Crystal record: In5AlPSb5 (Cm)

The starting structure is that of InSb (F-43m), with 1/6 of the In replaced by Al and 1/6 of the Sb replaced by P in one ordered arrangement.

Method
We optimised the atoms and lattice with plane-wave LDA in VASP, keeping the symmetry. For comparison we relaxed it with the machine-learned potential MACE-MPA-0.

Computing times, on virtual CPUs of a shared server
Method | k-points | One run
LDA (VASP) | 6×3×6 | 3.7 min on 2 CPUs
MACE-MPA-0 | n/a | under 1 s on 1 CPU
One run is the wall time to compute the 12-atom cell from scratch, at fixed geometry with those k-points, plus any analysis of its bands, orbitals and charges, which differs between methods.

The formation energy's elemental references include orthorhombic P.

Structure
data_In5AlPSb5
_symmetry_space_group_name_H-M 'Cm'
_symmetry_Int_Tables_number 8
_cell_length_a 19.371
_cell_length_b 4.458
_cell_length_c 8.921
_cell_angle_alpha 90
_cell_angle_beta 103.31
_cell_angle_gamma 90
loop_
_atom_site_label
_atom_site_fract_x
_atom_site_fract_y
_atom_site_fract_z
Al1 0.997 0 0.0012
P1 0.2511 0 0.3733
In1 0.3293 0 0.1787
In2 0.678 0 0.3338
In3 0.0029 0 0.4967
In4 0.329 0 0.6498
In5 0.6631 0 0.8394
Sb1 0.2493 0 0.8764
Sb2 0.5769 0 0.0481
Sb3 0.9159 0 0.2041
Sb4 0.5891 0 0.5377
Sb5 0.9183 0 0.7109

Al has 4 Sb at 2.66 to 2.69 Å.

Properties
Formation energy (eV/atom): LDA gives −0.089, MACE-MPA-0 gives −0.126
Volume per atom (Å³): LDA gives 31.24, MACE-MPA-0 gives 33.25
Bulk modulus (GPa): MACE-MPA-0 gives 44

It has no band gap in LDA.

Stability
At 0 K, MACE-MPA-0 finds no imaginary vibration in a supercell of 24 atoms.